Relaxed structures from a DFT study of Sn on Y's site in Y3Al5O12 (Ia-3d)

They can include metastable forms and reference structures, such as a clean host or a free molecule. Learned potentials proposed many of the starting structures, and made any amorphous part.

A periodic cell (Al20O48SnY11, charge -1), relaxed in HSE06:
80
Lattice="6.0052 6.0052 -6.0052 6.0052 6.0052 6.0052 6.0052 -6.0052 -6.0052" pbc="T T T"
O 11.54 0.657 -10.288
Al 9.01 -2.999 -9.008
Al 10.517 0.004 -9.014
O 13.242 2.535 -8.646
O 9.372 1.217 -8.415
Al 12.014 3.032 -7.506
O 8.412 3.355 -7.23
O 7.815 -0.363 -6.619
O 6.614 -4.203 -6.385
O 11.412 1.803 -6.383
O 12.624 4.226 -6.358
Al 9.026 -1.501 -6.02
Al 6.02 -0.002 -6.011
Y 9.02 1.502 -6.009
Al 9.023 4.502 -6.035
Y 15.024 4.512 -6.011
O 6.62 1.788 -5.662
O 7.794 5.644 -5.542
O 10.22 -0.361 -5.388
O 13.82 6.375 -5.402
O 8.415 -2.624 -4.808
O 14.417 2.658 -4.792
O 9.623 3.379 -4.806
Y 6.017 -3.014 -4.499
Al 6.009 2.982 -4.515
Y 12.016 3.006 -4.507
O 6.386 -0.586 -4.217
O 12.364 0.619 -4.205
O 11.664 5.413 -4.221
O 9.498 7.286 -3.666
O 8.668 1.203 -3.623
O 15.377 4.795 -3.604
O 4.789 2.4 -3.378
O 7.237 3.484 -3.376
O 13.218 8.402 -3.372
Y 4.514 0.004 -3.007
Al 7.526 0.004 -3.008
Y 10.516 0.004 -3.007
Al 9.026 2.999 -3.001
Sn 7.511 6.006 -3.007
Al 10.516 6.009 -3.008
Y 13.521 6.009 -3.008
O 4.788 -2.391 -2.638
O 10.815 2.383 -2.643
O 13.219 3.614 -2.641
O 8.669 -1.194 -2.392
O 2.641 1.212 -2.42
O 9.499 4.733 -2.351
O 6.385 0.594 -1.8
O 11.663 6.605 -1.793
O 5.538 5.355 -1.737
Y 6.018 3.02 -1.515
Al 12.008 3.016 -1.503
Y 12.015 9.012 -1.509
O 8.414 2.632 -1.208
O 3.595 3.347 -1.216
O 9.625 8.639 -1.209
O 4.238 -0.366 -0.613
O 10.219 0.369 -0.63
O 7.793 6.373 -0.475
O 11.436 4.216 -0.344
Al 6.021 0.009 -0.005
Al 12.011 0.011 -0.016
Y 3.008 1.496 0.01
Al 9.026 1.507 0.004
Y 9.013 4.515 -0.02
Al 6.005 6.002 0.006
Al 9.022 7.516 0.019
O 5.431 1.795 0.335
O 6.612 4.21 0.369
O 11.411 10.215 0.366
O 10.242 6.378 0.603
O 9.598 2.665 1.205
Al 6.003 2.997 1.494
O 8.645 4.8 2.407
O 4.81 3.631 2.633
Al 3.02 3.016 2.991
Al 9.011 3.006 2.992
Al 7.504 6.009 2.997
O 6.361 5.393 4.195

A periodic cell (Al20O48SnY11, charge +1), relaxed in DD-RSH-CAM:
80
Lattice="6.0052 6.0052 -6.0052 6.0052 6.0052 6.0052 6.0052 -6.0052 -6.0052" pbc="T T T"
O 11.814 0.548 -10.148
Al 10.55 -0.001 -9.011
Al 9.021 2.998 -9.006
Al 14.989 3.011 -8.995
O 13.209 2.357 -8.632
O 9.407 1.198 -8.424
Al 12.003 2.99 -7.501
O 8.43 3.361 -7.214
O 7.791 -0.363 -6.598
O 6.596 -4.216 -6.365
O 11.425 1.784 -6.361
O 12.591 4.208 -6.368
Al 9.007 -1.503 -6.011
Y 9.007 1.496 -6.013
Al 9.019 4.493 -5.996
Y 15.015 4.507 -6.004
Al 6.032 5.989 -6.017
Al 12 6 -6.004
O 6.586 1.797 -5.648
O 10.237 -0.368 -5.455
O 7.813 5.624 -5.36
O 13.797 6.367 -5.418
O 8.421 -2.646 -4.795
O 14.435 2.641 -4.803
O 9.597 3.354 -4.79
Y 6.025 -2.974 -4.509
Al 5.997 3.016 -4.516
Y 12.014 3.006 -4.503
O 6.366 -0.596 -4.218
O 12.383 0.587 -4.215
O 11.614 5.419 -4.205
O 8.638 1.209 -3.594
O 15.412 4.806 -3.592
O 9.207 7.142 -3.553
O 4.81 2.413 -3.365
O 7.204 3.655 -3.385
O 13.229 8.416 -3.367
Y 4.504 0 -3.005
Al 7.499 0 -3.005
Y 10.51 -0.002 -3.005
Al 3.016 3.005 -3.01
Al 8.986 2.993 -3.02
Sn 7.508 5.999 -3.003
Al 10.471 6.004 -3.005
Y 13.514 6.003 -3.006
O 4.809 -2.413 -2.646
O 10.786 2.448 -2.638
O 13.229 3.592 -2.643
O 9.213 4.862 -2.457
O 8.638 -1.209 -2.418
O 2.644 1.212 -2.41
O 5.803 5.455 -1.864
O 6.366 0.596 -1.793
O 11.614 6.591 -1.806
Y 6.026 2.972 -1.503
Al 12.014 3.004 -1.503
Y 12.011 9.005 -1.507
O 8.421 2.644 -1.216
O 3.614 3.379 -1.217
O 9.596 8.654 -1.222
O 7.813 6.383 -0.659
O 4.202 -0.361 -0.592
O 10.239 0.368 -0.554
O 11.402 4.216 -0.38
Y 2.985 1.501 -0.033
Al 9.007 1.501 0
Y 8.99 4.501 0.026
Al 6.03 6.02 0.006
Al 12 6.009 -0.006
Al 9.018 7.514 -0.017
O 11.425 10.226 0.35
O 5.396 1.788 0.375
O 6.596 4.215 0.355
O 10.205 6.363 0.586
O 9.619 2.624 1.211
Al 6.009 2.999 1.498
O 8.649 4.791 2.403
O 4.779 3.554 2.632
Al 7.518 6.005 2.999
O 6.378 5.418 4.208

A periodic cell (Al20O48SnY11, net moment 1 μB), relaxed in DD-RSH-CAM:
80
Lattice="6.0052 6.0052 -6.0052 6.0052 6.0052 6.0052 6.0052 -6.0052 -6.0052" pbc="T T T"
O 11.682 0.595 -10.217
Al 10.532 0.004 -9.013
O 13.231 2.463 -8.64
O 9.388 1.209 -8.427
Al 12.012 3.016 -7.504
O 8.431 3.358 -7.224
O 7.808 -0.359 -6.603
O 6.602 -4.205 -6.375
O 11.429 1.799 -6.372
O 12.605 4.22 -6.362
Al 9.018 -1.498 -6.014
Y 9.021 1.501 -6.01
Al 9.023 4.501 -6.021
Y 15.025 4.512 -6.01
O 6.6 1.794 -5.66
O 7.805 5.636 -5.468
O 10.232 -0.362 -5.431
O 13.813 6.372 -5.418
O 8.428 -2.635 -4.804
O 14.436 2.655 -4.797
O 9.606 3.369 -4.804
Y 6.024 -2.994 -4.503
Al 6.007 2.997 -4.517
Y 12.015 3.006 -4.508
O 6.378 -0.584 -4.217
O 12.375 0.598 -4.208
O 11.648 5.424 -4.213
O 8.659 1.205 -3.602
O 15.393 4.804 -3.594
O 9.353 7.212 -3.6
O 4.803 2.414 -3.371
O 7.225 3.551 -3.381
O 13.227 8.419 -3.37
Al 3.014 -3.001 -3.009
Al 9.008 -2.99 -3.002
Y 4.513 0.004 -3.008
Al 7.515 0.003 -3.008
Y 10.516 0.004 -3.009
Al 3.014 3.009 -3.007
Al 9.008 2.997 -3.014
Sn 7.513 6.008 -3.009
Al 10.504 6.009 -3.008
Y 13.522 6.009 -3.008
O 4.802 -2.406 -2.645
O 10.804 2.427 -2.644
O 13.227 3.599 -2.647
O 8.66 -1.197 -2.413
O 2.647 1.213 -2.42
O 9.353 4.806 -2.417
O 6.378 0.592 -1.799
O 5.678 5.417 -1.805
O 11.648 6.594 -1.803
Y 6.023 3.001 -1.51
Al 12.018 3.01 -1.506
Y 12.016 9.011 -1.51
O 8.428 2.642 -1.212
O 3.601 3.369 -1.216
O 9.606 8.649 -1.212
O 4.223 -0.359 -0.597
O 10.232 0.37 -0.586
O 7.805 6.381 -0.549
O 11.429 4.217 -0.367
Al 0.017 -0.002 -0.015
Al 6.011 0.005 -0.003
Y 3.002 1.501 -0.01
Al 9.018 1.506 -0.002
Y 9.006 4.512 0
Al 6.022 6.015 0.004
Al 12.017 6.008 -0.007
Al 9.023 7.517 0.005
O 5.423 1.796 0.357
O 6.603 4.213 0.36
O 11.429 10.218 0.356
O 10.228 6.372 0.587
O 9.607 2.644 1.205
Al 6.012 3.003 1.496
O 8.652 4.799 2.409
O 4.799 3.586 2.633
Al 7.515 6.009 2.997
O 6.369 5.415 4.198

A periodic cell (Al20O48SnY11, charge -1), relaxed in DD-RSH-CAM:
80
Lattice="6.0052 6.0052 -6.0052 6.0052 6.0052 6.0052 6.0052 -6.0052 -6.0052" pbc="T T T"
O 11.538 0.631 -10.281
Al 10.502 0.003 -9.013
O 13.242 2.557 -8.646
O 9.361 1.218 -8.43
Al 12.015 3.035 -7.508
O 8.429 3.351 -7.23
O 7.817 -0.359 -6.604
O 6.598 -4.205 -6.384
O 11.425 1.812 -6.378
O 12.607 4.225 -6.355
Al 9.024 -1.498 -6.015
Al 6.02 -0.005 -6.009
Al 12.009 0.001 -6
Y 9.014 1.499 -6.01
Al 9.021 4.503 -6.04
Y 15.023 4.51 -6.012
O 6.602 1.788 -5.665
O 7.795 5.642 -5.561
O 10.216 -0.354 -5.399
O 13.824 6.372 -5.418
O 8.431 -2.624 -4.805
O 14.433 2.662 -4.791
O 9.611 3.375 -4.816
Y 6.02 -3.024 -4.504
Al 6.01 2.979 -4.512
Y 12.019 3.005 -4.5
O 6.381 -0.575 -4.213
O 12.363 0.606 -4.201
O 11.674 5.423 -4.223
O 8.674 1.196 -3.609
O 15.364 4.794 -3.593
O 9.5 7.278 -3.638
O 4.79 2.412 -3.372
O 7.237 3.46 -3.374
O 13.217 8.417 -3.373
Y 4.511 0.004 -3.009
Al 7.524 0.004 -3.009
Y 10.522 0.004 -3.008
Al 3.005 3.005 -2.998
Al 9.029 2.997 -3.005
Sn 7.509 6.006 -3.008
Al 10.534 6.009 -3.007
Y 13.515 6.009 -3.006
O 4.79 -2.405 -2.644
O 10.819 2.393 -2.647
O 13.218 3.601 -2.644
O 8.674 -1.189 -2.407
O 2.644 1.209 -2.429
O 9.498 4.74 -2.378
O 6.382 0.582 -1.802
O 11.673 6.595 -1.791
O 5.536 5.381 -1.741
Y 6.017 3.032 -1.515
Al 12.011 3.011 -1.505
Y 12.017 9.013 -1.514
O 8.431 2.634 -1.211
O 3.58 3.349 -1.21
O 9.61 8.642 -1.201
O 4.236 -0.362 -0.6
O 10.216 0.363 -0.618
O 7.795 6.376 -0.455
O 11.45 4.211 -0.347
Al 6.02 0.012 -0.006
Al 12.01 0.007 -0.016
Y 3.007 1.498 0.023
Al 9.025 1.507 -0.002
Y 9.015 4.517 -0.029
Al 9.021 7.515 0.024
O 5.447 1.802 0.335
O 6.599 4.212 0.366
O 11.424 10.207 0.364
O 10.241 6.375 0.59
O 9.585 2.663 1.201
Al 6.004 3.003 1.494
O 8.648 4.803 2.418
O 4.813 3.621 2.637
Al 3.022 3.015 2.993
Al 9.01 3.008 2.989
Al 7.505 6.009 2.998
O 6.356 5.407 4.191
